Relaxed structures: Ti2SiGe

The amount of As in Ti2SiGe was varied, by putting it in place of one Ge atom in cells of 32 and 16 atoms. In each cell the atoms and the lattice relaxed.

As substituting for Ge in Ti2SiGe (P-6m2), 12.5% As, relaxed in PBEsol (VASP):
{"group": "Fmm2", "cell": {"a": 12.867, "b": 13.939, "c": 12.068}, "sites": [["As", "4a", 0, 0, 0.7918], ["Ge", "4a", 0, 0, 0.2923], ["Ge", "8c", 0, 0.1247, 0.0429], ["Ge", "8c", 0, 0.1259, 0.5404], ["Ge", "8c", 0, 0.2487, 0.2914], ["Si", "8b", 0.25, 0.25, 0.4576], ["Si", "8d", 0.2495, 0, 0.9596], ["Si", "16e", 0.2491, 0.1254, 0.7081], ["Ti", "8d", 0.1257, 0, 0.6261], ["Ti", "8d", 0.128, 0, 0.1259], ["Ti", "16e", 0.126, 0.1241, 0.8744], ["Ti", "16e", 0.1278, 0.2495, 0.1245], ["Ti", "16e", 0.1286, 0.1248, 0.3751]]}

As substituting for Ge in Ti2SiGe (P-6m2), 25% As, relaxed in PBEsol (VASP):
{"group": "Fmm2", "cell": {"a": 6.982, "b": 12.782, "c": 12.132}, "sites": [["As", "4a", 0, 0, 0.7917], ["Ge", "4a", 0, 0, 0.2912], ["Ge", "8d", 0.2493, 0, 0.0415], ["Si", "8b", 0.25, 0.25, 0.2082], ["Si", "8c", 0, 0.2496, 0.4589], ["Ti", "8c", 0, 0.1264, 0.6262], ["Ti", "8c", 0, 0.1279, 0.1248], ["Ti", "16e", 0.248, 0.1269, 0.8745]]}
